Relaxed structures: Sr2SnF8

In Sr2SnF8, every F atom was replaced by H, Cl or Br. Each began in the structure of Sr2SnF8, and the atoms and the lattice relaxed within its symmetry.

Sr2SnF8 (C2/m), relaxed in r2SCAN (VASP):
{"group": "C2/m", "cell": {"a": 10.167, "b": 7.662, "c": 4.726, "beta": 109.23}, "sites": [["F", "4i", 0.0904, 0.5, 0.8095], ["F", "4i", 0.1184, 0, 0.7496], ["F", "8j", 0.129, 0.1785, 0.2551], ["Sn", "2a", 0, 0, 0], ["Sr", "4i", 0.1604, 0.5, 0.36]]}

Sr2SnF8 (C2/m), relaxed in PBEsol (GPAW):
{"group": "C2/m", "cell": {"a": 10.144, "b": 7.666, "c": 4.706, "beta": 109.31}, "sites": [["F", "4i", 0.0895, 0.5, 0.8086], ["F", "4i", 0.1195, 0, 0.7518], ["F", "8j", 0.1289, 0.1786, 0.2568], ["Sn", "2a", 0, 0, 0], ["Sr", "4i", 0.1594, 0.5, 0.3588]]}

Sr2SnF8 (C2/m), relaxed in revTPSS (VASP):
{"group": "C2/m", "cell": {"a": 10.24, "b": 7.731, "c": 4.738, "beta": 109.27}, "sites": [["F", "4i", 0.0894, 0.5, 0.8088], ["F", "4i", 0.1193, 0, 0.7478], ["F", "8j", 0.1302, 0.1789, 0.256], ["Sn", "2a", 0, 0, 0], ["Sr", "4i", 0.1596, 0.5, 0.3597]]}

Sr2SnH8 (C2/m), relaxed in PBEsol (GPAW):
{"group": "C2/m", "cell": {"a": 9.804, "b": 7.443, "c": 4.551, "beta": 109.13}, "sites": [["H", "4i", 0.0904, 0.5, 0.8066], ["H", "4i", 0.1019, 0, 0.7368], ["H", "8j", 0.1284, 0.1726, 0.2582], ["Sn", "2a", 0, 0, 0], ["Sr", "4i", 0.169, 0.5, 0.3605]]}

Sr2SnH8 (C2/m), relaxed in revTPSS (VASP):
{"group": "C2/m", "cell": {"a": 9.861, "b": 7.487, "c": 4.598, "beta": 109.19}, "sites": [["H", "4i", 0.0908, 0.5, 0.8073], ["H", "4i", 0.1047, 0, 0.7457], ["H", "8j", 0.1269, 0.1723, 0.2574], ["Sn", "2a", 0, 0, 0], ["Sr", "4i", 0.1687, 0.5, 0.3604]]}

Sr2SnCl8 (C2/m), unstable to distortion according to a learned potential, relaxed in PBEsol (GPAW):
{"group": "C2/m", "cell": {"a": 12.032, "b": 9.294, "c": 5.803, "beta": 110.74}, "sites": [["Cl", "4i", 0.0942, 0.5, 0.8138], ["Cl", "4i", 0.1173, 0, 0.7474], ["Cl", "8j", 0.1388, 0.1821, 0.2659], ["Sn", "2a", 0, 0, 0], ["Sr", "4i", 0.1556, 0.5, 0.3628]]}

Sr2SnCl8 (C2/m), unstable to distortion according to a learned potential, relaxed in revTPSS (VASP):
{"group": "C2/m", "cell": {"a": 12.202, "b": 9.439, "c": 5.882, "beta": 110.9}, "sites": [["Cl", "4i", 0.0933, 0.5, 0.8134], ["Cl", "4i", 0.117, 0, 0.7503], ["Cl", "8j", 0.1376, 0.1809, 0.2654], ["Sn", "2a", 0, 0, 0], ["Sr", "4i", 0.1562, 0.5, 0.3634]]}

Sr2SnBr8 (C2/m), unstable to distortion according to a learned potential, relaxed in PBEsol (GPAW):
{"group": "C2/m", "cell": {"a": 12.755, "b": 9.812, "c": 6.165, "beta": 110.81}, "sites": [["Br", "4i", 0.0945, 0.5, 0.8157], ["Br", "4i", 0.1173, 0, 0.7439], ["Br", "8j", 0.1432, 0.1835, 0.2708], ["Sn", "2a", 0, 0, 0], ["Sr", "4i", 0.1535, 0.5, 0.3651]]}

Sr2SnBr8 (C2/m), unstable to distortion according to a learned potential, relaxed in revTPSS (VASP):
{"group": "C2/m", "cell": {"a": 12.924, "b": 9.954, "c": 6.249, "beta": 110.99}, "sites": [["Br", "4i", 0.0936, 0.5, 0.815], ["Br", "4i", 0.1168, 0, 0.7477], ["Br", "8j", 0.1415, 0.1825, 0.2698], ["Sn", "2a", 0, 0, 0], ["Sr", "4i", 0.1544, 0.5, 0.3663]]}
